Computed properties of Pt4NiPd3Si8 (Pm)

This crystal was derived from PtNiSi2 (Pm; itself made from NiSi by substitution) by replacing 75% of the Ni by Pd in an ordered pattern.

VASP relaxed the cell in PBEsol, with PBE PAW potentials (Si, Ni, Pd, Pt), a 450 eV cutoff, Gaussian smearing of 0.1 eV. A copy was also relaxed with the machine-learned potential PET-OMat-S.

Computing times, on virtual CPUs of a shared server
Method | k-points | One run
PBEsol (VASP) | 6×9×3 | 3.5 min on 4 CPUs
PET-OMat-S | n/a | under 1 s on 1 CPU
One run is the wall time to compute the 16-atom cell from scratch, at fixed geometry with those k-points, plus any analysis of its bands, orbitals and charges, which differs between methods.

The density of states is a broadened average over interpolated bands, and can be 20% or more from the value at the Fermi level itself. The properties listed below are for a state with no moment on Ni.

Property | PBEsol | PET-OMat-S
Formation energy (eV/atom) | −0.683 | −0.590
Volume per atom (Å³) | 14.40 | 14.86
Bulk modulus (GPa) | n/a | 158
Density of states within 0.4 eV of E_F (states/eV per atom) | 0.26 | n/a

It has no band gap in PBEsol.

At 0 K, PET-OMat-S finds no imaginary vibration in a supercell of 64 atoms.

Monoclinic, Pm (No. 6), with a = 5.522 Å, b = 3.505 Å, c = 11.903 Å, β = 90.1°
Si 1b (0.832, 1/2, 0.2992), 1a (0.164, 0, 0.2193), 1b (0.307, 1/2, 0.4527), 1a (0.684, 0, 0.0424), 1b (0.820, 1/2, 0.7868), 1a (0.180, 0, 0.7075), 1b (0.326, 1/2, 0.9631), 1a (0.682, 0, 0.5344)
Pd 1b (0.501, 1/2, 0.1577), 1a (0.004, 0, 0.9042), 1b (0.994, 1/2, 0.5881)
Ni 1a (0.002, 0, 0.4039)
Pt 1a (0.504, 0, 0.3470), 1b (0.000, 1/2, 0.0978), 1a (0.503, 0, 0.8466), 1b (0.496, 1/2, 0.6496)